Relaxed structures: PdTe2

Shear strain was applied to PdTe2 between [0001] and [1-100]. The strain is the decrease of the right angle between them, in hundredths of a radian. Only the atoms relaxed in the strained cells.

PdTe2 (P-3m1), relaxed in PBEsol (GPAW):
{"group": "P-3m1", "cell": {"a": 4.028, "c": 5.068}, "sites": [["Pd", "1a", 0, 0, 0], ["Te", "2d", "1/3", "2/3", 0.2678]]}

PdTe2 (P-3m1), relaxed in AM05 (Quantum ESPRESSO):
{"group": "P-3m1", "cell": {"a": 4.053, "c": 5.078}, "sites": [["Pd", "1a", 0, 0, 0], ["Te", "2d", "1/3", "2/3", 0.2685]]}

PdTe2 (P-3m1), relaxed in OFR2 (VASP):
{"group": "P-3m1", "cell": {"a": 4.033, "c": 5.156}, "sites": [["Pd", "1a", 0, 0, 0], ["Te", "2d", "1/3", "2/3", 0.2657]]}

PdTe2 (P-3m1), +0.75% shear strain between [0001] and [1-100], relaxed in r2SCAN (our DFT code):
{"group": "C2/m", "cell": {"a": 7.042, "b": 4.066, "c": 5.261, "beta": 90.43}, "sites": [["Pd", "2a", 0, 0, 0], ["Te", "4i", 0.1688, 0.5, 0.2608]]}

PdTe2 (P-3m1), +0.75% shear strain between [0001] and [1-100], relaxed in PBEsol (GPAW):
{"group": "C2/m", "cell": {"a": 6.977, "b": 4.028, "c": 5.069, "beta": 90.43}, "sites": [["Pd", "2a", 0, 0, 0], ["Te", "4i", 0.1689, 0.5, 0.2679]]}

PdTe2 (P-3m1), +0.75% shear strain between [0001] and [1-100], relaxed in AM05 (Quantum ESPRESSO):
{"group": "C2/m", "cell": {"a": 7.02, "b": 4.053, "c": 5.078, "beta": 90.43}, "sites": [["Pd", "2a", 0, 0, 0], ["Te", "4i", 0.1688, 0.5, 0.2685]]}

PdTe2 (P-3m1), +0.75% shear strain between [0001] and [1-100], relaxed in OFR2 (VASP):
{"group": "C2/m", "cell": {"a": 6.985, "b": 4.033, "c": 5.157, "beta": 90.43}, "sites": [["Pd", "2a", 0, 0, 0], ["Te", "4i", 0.1687, 0.5, 0.2658]]}

PdTe2 (P-3m1), +0.75% shear strain between [0001] and [1-100], relaxed in r2SCAN+SOC (our DFT code):
{"group": "C2/m", "cell": {"a": 7.035, "b": 4.062, "c": 5.302, "beta": 90.43}, "sites": [["Pd", "2a", 0, 0, 0], ["Te", "4i", 0.1687, 0.5, 0.2596]]}

PdTe2 (P-3m1), +0.75% shear strain between [0001] and [1-100], relaxed in HSE06 (our DFT code):
{"group": "C2/m", "cell": {"a": 7.039, "b": 4.064, "c": 5.128, "beta": 90.43}, "sites": [["Pd", "2a", 0, 0, 0], ["Te", "4i", 0.1684, 0.5, 0.2611]]}

PdTe2 (P-3m1), +1.5% shear strain between [0001] and [1-100], relaxed in r2SCAN (our DFT code):
{"group": "C2/m", "cell": {"a": 7.042, "b": 4.066, "c": 5.262, "beta": 90.86}, "sites": [["Pd", "2a", 0, 0, 0], ["Te", "4i", 0.1708, 0.5, 0.2609]]}

PdTe2 (P-3m1), +1.5% shear strain between [0001] and [1-100], relaxed in PBEsol (GPAW):
{"group": "C2/m", "cell": {"a": 6.977, "b": 4.028, "c": 5.069, "beta": 90.86}, "sites": [["Pd", "2a", 0, 0, 0], ["Te", "4i", 0.1708, 0.5, 0.2679]]}

PdTe2 (P-3m1), +1.5% shear strain between [0001] and [1-100], relaxed in AM05 (Quantum ESPRESSO):
{"group": "C2/m", "cell": {"a": 7.02, "b": 4.053, "c": 5.078, "beta": 90.86}, "sites": [["Pd", "2a", 0, 0, 0], ["Te", "4i", 0.1708, 0.5, 0.2685]]}

PdTe2 (P-3m1), +1.5% shear strain between [0001] and [1-100], relaxed in OFR2 (VASP):
{"group": "C2/m", "cell": {"a": 6.985, "b": 4.033, "c": 5.157, "beta": 90.86}, "sites": [["Pd", "2a", 0, 0, 0], ["Te", "4i", 0.1706, 0.5, 0.2659]]}

PdTe2 (P-3m1), +1.5% shear strain between [0001] and [1-100], relaxed in r2SCAN+SOC (our DFT code):
{"group": "C2/m", "cell": {"a": 7.035, "b": 4.062, "c": 5.302, "beta": 90.86}, "sites": [["Pd", "2a", 0, 0, 0], ["Te", "4i", 0.1707, 0.5, 0.2596]]}

PdTe2 (P-3m1), +1.5% shear strain between [0001] and [1-100], relaxed in HSE06 (our DFT code):
{"group": "C2/m", "cell": {"a": 7.039, "b": 4.064, "c": 5.129, "beta": 90.86}, "sites": [["Pd", "2a", 0, 0, 0], ["Te", "4i", 0.17, 0.5, 0.2611]]}

PdTe2 (P-3m1), +2.25% shear strain between [0001] and [1-100], relaxed in r2SCAN (our DFT code):
{"group": "C2/m", "cell": {"a": 7.043, "b": 4.066, "c": 5.262, "beta": 91.29}, "sites": [["Pd", "2a", 0, 0, 0], ["Te", "4i", 0.173, 0.5, 0.2611]]}

PdTe2 (P-3m1), +2.25% shear strain between [0001] and [1-100], relaxed in PBEsol (GPAW):
{"group": "C2/m", "cell": {"a": 6.978, "b": 4.028, "c": 5.069, "beta": 91.29}, "sites": [["Pd", "2a", 0, 0, 0], ["Te", "4i", 0.1727, 0.5, 0.2678]]}

PdTe2 (P-3m1), +2.25% shear strain between [0001] and [1-100], relaxed in AM05 (Quantum ESPRESSO):
{"group": "C2/m", "cell": {"a": 7.02, "b": 4.053, "c": 5.078, "beta": 91.29}, "sites": [["Pd", "2a", 0, 0, 0], ["Te", "4i", 0.1727, 0.5, 0.2684]]}

PdTe2 (P-3m1), +2.25% shear strain between [0001] and [1-100], relaxed in OFR2 (VASP):
{"group": "C2/m", "cell": {"a": 6.985, "b": 4.033, "c": 5.157, "beta": 91.29}, "sites": [["Pd", "2a", 0, 0, 0], ["Te", "4i", 0.1726, 0.5, 0.2659]]}

PdTe2 (P-3m1), +2.25% shear strain between [0001] and [1-100], relaxed in r2SCAN+SOC (our DFT code):
{"group": "C2/m", "cell": {"a": 7.036, "b": 4.062, "c": 5.302, "beta": 91.29}, "sites": [["Pd", "2a", 0, 0, 0], ["Te", "4i", 0.1725, 0.5, 0.2597]]}

PdTe2 (P-3m1), +2.25% shear strain between [0001] and [1-100], relaxed in HSE06 (our DFT code):
{"group": "C2/m", "cell": {"a": 7.039, "b": 4.064, "c": 5.129, "beta": 91.29}, "sites": [["Pd", "2a", 0, 0, 0], ["Te", "4i", 0.1717, 0.5, 0.2612]]}
